Relaxed structures: WMoO6

One point defect at a time was put into strained WMoO6: O vacancy (next to 1 Mo); W vacancy. The perfect cell has 32 atoms. Its lattice was held, and the atoms relaxed.

WMoO6 (P4mm), under -1.6% of biaxial strain in the (001) plane, relaxed in PBEsol (VASP):
{"group": "P4mm", "cell": {"a": 5.219, "c": 4.034}, "sites": [["Mo", "1a", 0, 0, 0.0865], ["O", "1a", 0, 0, 0.5105], ["O", "1b", 0.5, 0.5, 0.4841], ["O", "4d", 0.249, 0.249, 0.9999], ["W", "1b", 0.5, 0.5, 0.9193]]}

A neutral O vacancy (next to 1 Mo) in WMoO6 (P4mm), under -1.6% of biaxial strain in the (001) plane, 32-atom cell, spin-polarized, relaxed in PBEsol (VASP):
{"group": "I4mm", "cell": {"a": 10.438, "c": 8.067}, "sites": [["Mo", "2a", 0, 0, 0.5265], ["Mo", "2a", 0, 0, 0.9788], ["Mo", "4b", 0, 0.5, 0.0506], ["O", "2a", 0, 0, 0.7521], ["O", "4b", 0, 0.5, 0.2626], ["O", "8c", 0.1217, 0.1217, 0.4718], ["O", "8c", 0.1233, 0.1233, 0.0176], ["O", "8c", 0.2379, 0.2379, 0.7466], ["O", "16e", 0.125, 0.3744, 0.5074], ["W", "8c", 0.2495, 0.2495, 0.9645]]}

A neutral W vacancy in WMoO6 (P4mm), under -1.6% of biaxial strain in the (001) plane, 32-atom cell, relaxed in PBEsol (VASP):
{"group": "I4mm", "cell": {"a": 10.438, "c": 8.067}, "sites": [["Mo", "8c", 0.2367, 0.2367, 0.299], ["O", "2a", 0, 0, 0.4673], ["O", "2a", 0, 0, 0.9363], ["O", "4b", 0, 0.5, 0.4962], ["O", "8c", 0.1228, 0.1228, 0.2647], ["O", "8c", 0.1262, 0.1262, 0.7306], ["O", "8c", 0.2485, 0.2485, 0.515], ["O", "16e", 0.1245, 0.3742, 0.7547], ["W", "2a", 0, 0, 0.692], ["W", "4b", 0, 0.5, 0.2137]]}
